Relaxed structures: VPd

Films of VPd with (001) faces were cut to different thicknesses. Each has the bulk's composition, and bare surfaces. The in-plane lattice was held at the bulk's, and all atoms relaxed.

VPd (P4/nmm), relaxed in BEEF-vdW (VASP):
{"group": "P4/nmm", "origin": 2, "cell": {"a": 3.068, "c": 6.223}, "sites": [["Pd", "2c", 0.25, 0.25, 0.3497], ["V", "2c", 0.25, 0.25, 0.8838]]}

VPd (P4/nmm), relaxed in r2SCAN+D3(BJ)+SOC (our DFT code):
{"group": "P4/nmm", "origin": 2, "cell": {"a": 3.039, "c": 6.012}, "sites": [["Pd", "2c", 0.25, 0.25, 0.3519], ["V", "2c", 0.25, 0.25, 0.8775]]}

The (001) surface of VPd (P4/nmm), 5.9 Å film, relaxed in r2SCAN (our DFT code):
4
Lattice="3.0536 0 0 0 3.0536 0 0 0 17.1787" pbc="T T F"
Pd 1.527 0 6.419
V 0 1.527 7.85
V 1.527 0 9.328
Pd 0 1.527 10.759

The (001) surface of VPd (P4/nmm), 5.9 Å film, relaxed in PBEsol (our DFT code):
4
Lattice="3.0577 0 0 0 3.0577 0 0 0 17.1787" pbc="T T F"
Pd 1.529 0 6.469
V 0 1.529 7.867
V 1.529 0 9.312
Pd 0 1.529 10.709

The (001) surface of VPd (P4/nmm), 5.9 Å film, relaxed in BEEF-vdW (VASP):
4
Lattice="3.0684 0 0 0 3.0684 0 0 0 17.1787" pbc="T T F"
Pd 1.534 0 6.357
V 0 1.534 7.864
V 1.534 0 9.315
Pd 0 1.534 10.821

The (001) surface of VPd (P4/nmm), 5.9 Å film, relaxed in r2SCAN+D3(BJ)+SOC (our DFT code):
4
Lattice="3.0388 0 0 0 3.0388 0 0 0 17.1787" pbc="T T F"
Pd 1.519 0 6.411
V 0 1.519 7.852
V 1.519 0 9.327
Pd 0 1.519 10.767

The (001) surface of VPd (P4/nmm), 11.9 Å film, relaxed in r2SCAN (our DFT code):
8
Lattice="3.0536 0 0 0 3.0536 0 0 0 23.1041" pbc="T T F"
Pd 1.527 0 6.365
V 0 1.527 7.806
V 1.527 0 9.263
Pd 0 1.527 10.658
Pd 1.527 0 12.446
V 0 1.527 13.841
V 1.527 0 15.298
Pd 0 1.527 16.739

The (001) surface of VPd (P4/nmm), 11.9 Å film, relaxed in PBEsol (our DFT code):
8
Lattice="3.0577 0 0 0 3.0577 0 0 0 23.1041" pbc="T T F"
Pd 1.529 0 6.484
V 0 1.529 7.893
V 1.529 0 9.315
Pd 0 1.529 10.69
Pd 1.529 0 12.414
V 0 1.529 13.789
V 1.529 0 15.211
Pd 0 1.529 16.62

The (001) surface of VPd (P4/nmm), 11.9 Å film, relaxed in BEEF-vdW (VASP):
8
Lattice="3.0684 0 0 0 3.0684 0 0 0 23.1041" pbc="T T F"
Pd 1.534 0 6.232
V 0 1.534 7.746
V 1.534 0 9.176
Pd 0 1.534 10.629
Pd 1.534 0 12.475
V 0 1.534 13.928
V 1.534 0 15.358
Pd 0 1.534 16.872

The (001) surface of VPd (P4/nmm), 11.9 Å film, relaxed in r2SCAN+D3(BJ)+SOC (our DFT code):
8
Lattice="3.0388 0 0 0 3.0388 0 0 0 23.1041" pbc="T T F"
Pd 1.519 0 6.379
V 0 1.519 7.826
V 1.519 0 9.277
Pd 0 1.519 10.668
Pd 1.519 0 12.436
V 0 1.519 13.827
V 1.519 0 15.278
Pd 0 1.519 16.726

The (001) surface of VPd (P4/nmm), 17.8 Å film, relaxed in r2SCAN (our DFT code):
12
Lattice="3.0536 0 0 0 3.0536 0 0 0 29.0294" pbc="T T F"
Pd 1.527 0 6.294
V 0 1.527 7.734
V 1.527 0 9.196
Pd 0 1.527 10.586
Pd 1.527 0 12.385
V 0 1.527 13.777
V 1.527 0 15.252
Pd 0 1.527 16.644
Pd 1.527 0 18.443
V 0 1.527 19.833
V 1.527 0 21.296
Pd 0 1.527 22.735

The (001) surface of VPd (P4/nmm), 17.8 Å film, relaxed in PBEsol (our DFT code):
12
Lattice="3.0577 0 0 0 3.0577 0 0 0 29.0294" pbc="T T F"
Pd 1.529 0 6.489
V 0 1.529 7.893
V 1.529 0 9.321
Pd 0 1.529 10.69
Pd 1.529 0 12.424
V 0 1.529 13.791
V 1.529 0 15.238
Pd 0 1.529 16.605
Pd 1.529 0 18.339
V 0 1.529 19.708
V 1.529 0 21.137
Pd 0 1.529 22.541

The (001) surface of VPd (P4/nmm), 17.8 Å film, relaxed in BEEF-vdW (VASP):
12
Lattice="3.0684 0 0 0 3.0684 0 0 0 29.0294" pbc="T T F"
Pd 1.534 0 6.06
V 0 1.534 7.577
V 1.534 0 9.005
Pd 0 1.534 10.469
Pd 1.534 0 12.335
V 0 1.534 13.794
V 1.534 0 15.235
Pd 0 1.534 16.694
Pd 1.534 0 18.561
V 0 1.534 20.024
V 1.534 0 21.452
Pd 0 1.534 22.969

The (001) surface of VPd (P4/nmm), 17.8 Å film, relaxed in r2SCAN+D3(BJ)+SOC (our DFT code):
12
Lattice="3.0388 0 0 0 3.0388 0 0 0 29.0294" pbc="T T F"
Pd 1.519 0 6.333
V 0 1.519 7.778
V 1.519 0 9.234
Pd 0 1.519 10.621
Pd 1.519 0 12.397
V 0 1.519 13.783
V 1.519 0 15.247
Pd 0 1.519 16.632
Pd 1.519 0 18.408
V 0 1.519 19.795
V 1.519 0 21.251
Pd 0 1.519 22.696
